Relaxed structures: Y2Fe3Al

In Y2Fe3Al, one Y atom in 8 was replaced by Zr, Dy or Hf. All runs used one cell of 24 atoms, in which the atoms and the lattice relaxed.

Y2Fe3Al (R-3m), spin-polarized, relaxed in PBEsol:
{"group": "R-3m", "cell": {"a": 5.129, "c": 12.616}, "sites": [["Al", "3a", 0, 0, 0], ["Fe", "9d", 0, 0.5, 0.5], ["Y", "6c", 0, 0, 0.3785]]}

Zr substituting for Y in Y2Fe3Al (R-3m), 1 in 8, spin-polarized, relaxed in PBEsol:
{"group": "R3m", "cell": {"a": 10.209, "c": 12.561}, "sites": [["Al", "3a", 0, 0, 0.9997], ["Al", "9b", 0.1688, 0.3375, 0.3336], ["Fe", "9b", 0.084, 0.1679, 0.1666], ["Fe", "9b", 0.1637, 0.0819, 0.8304], ["Fe", "18c", 0.0017, 0.2457, 0.502], ["Y", "3a", 0, 0, 0.3767], ["Y", "9b", 0.0004, 0.5002, 0.6213], ["Y", "9b", 0.001, 0.5005, 0.379], ["Zr", "3a", 0, 0, 0.6189]]}

Hf substituting for Y in Y2Fe3Al (R-3m), 1 in 8, spin-polarized, relaxed in PBEsol:
{"group": "R3m", "cell": {"a": 10.208, "c": 12.532}, "sites": [["Al", "3a", 0, 0, 0.9997], ["Al", "9b", 0.169, 0.338, 0.3338], ["Fe", "9b", 0.084, 0.1679, 0.1666], ["Fe", "9b", 0.1625, 0.0812, 0.8295], ["Fe", "18c", 0.0018, 0.2442, 0.5024], ["Hf", "3a", 0, 0, 0.6197], ["Y", "3a", 0, 0, 0.3764], ["Y", "9b", 0.0002, 0.5001, 0.6213], ["Y", "9b", 0.0008, 0.5004, 0.3787]]}
